Crystal record: Cu3BiO4 (P63/mmc)

This crystal was modelled from Cu3PO4 (P-3m1) by replacing P by Bi.

Method
The geometry is from r2SCAN+D3(BJ) (VASP, 520 eV cutoff) under symmetry constraints. Values from rev-vdW-DF2 (VASP) follow a separate relaxation.

Computing times, on virtual CPUs of a shared Intel Xeon server
Method | k-points | One run
r2SCAN+D3(BJ) (VASP) | 5×5×6 | not given
r2SCAN+D3(BJ) (GPAW) | 5×5×6 | 9.4 min on 8 CPUs
rev-vdW-DF2 (VASP) | 5×5×6 | not given
HSE06+D3(BJ) (VASP) | 3×3×3 | not given
PBEsol+DMFT (w2dynamics) | 8×6×6 | not given
One run is the wall time to compute the 16-atom cell from scratch, at fixed geometry with those k-points, plus any analysis of its bands, orbitals and charges, which differs between methods. DMFT's k-points and times are for primitive cells, which can have fewer atoms, and one run covers its bands and all the iterations of its loop.

The cell's proportions changed by 35% as it relaxed. A machine-learned potential finds that this structure, once disturbed, distorts and gains at least 136 meV per atom. r2SCAN+D3(BJ) tends to overstate a metal's moments. The density of states is a broadened average over interpolated bands, and can be 20% or more from the value at the Fermi level itself. The spins were started parallel, and another order may lie lower.

Structure
The crystal is hexagonal (P63/mmc). Its primitive cell in POSCAR format:
Cu3BiO4
1.0
7.5464 0 0
-3.7732 6.5354 0
0 0 4.3536
O Bi Cu
8 2 6
Direct
0.3333 0.6667 0.25
0.6667 0.3333 0.75
0.1612 0.8388 0.75
0.8388 0.1612 0.25
0.1612 0.3223 0.75
0.8388 0.6777 0.25
0.6777 0.8388 0.75
0.3223 0.1612 0.25
0.3333 0.6667 0.75
0.6667 0.3333 0.25
0.134 0.866 0.25
0.866 0.134 0.75
0.134 0.2681 0.25
0.866 0.7319 0.75
0.7319 0.866 0.25
0.2681 0.134 0.75

Properties
Property | Method and value
Formation energy (eV/atom) | r2SCAN+D3(BJ) gives −0.629, rev-vdW-DF2 gives −0.638
Spin moment per atom (μB) | r2SCAN+D3(BJ) gives 0.21, rev-vdW-DF2 gives 0.20
Volume per atom (Å³) | r2SCAN+D3(BJ) gives 13.42, rev-vdW-DF2 gives 13.41
Density of states within 0.4 eV of E_F (states/eV per atom) | r2SCAN+D3(BJ) gives 0.38, rev-vdW-DF2 gives 0.78

It has no band gap in r2SCAN+D3(BJ), and the states at the Fermi level are mainly Cu d. In GPAW, r2SCAN+D3(BJ) gives a formation energy of −0.572 eV/atom. With 7×7×7 k-points in place of 5×5×6, r2SCAN+D3(BJ) gives a spin moment per atom of 0.18 μB. Dynamical mean-field theory (PBEsol+DMFT in w2dynamics; U = 9.4 eV and J = 0.98 eV on Cu d; a static U of 8 eV on O p) describes the paramagnet at 600 K. Such results depend on U and J, and some true Mott insulators stay metals. The paramagnet is a Fermi liquid. It has a mass enhancement of 1.0 and no large unscreened d moment.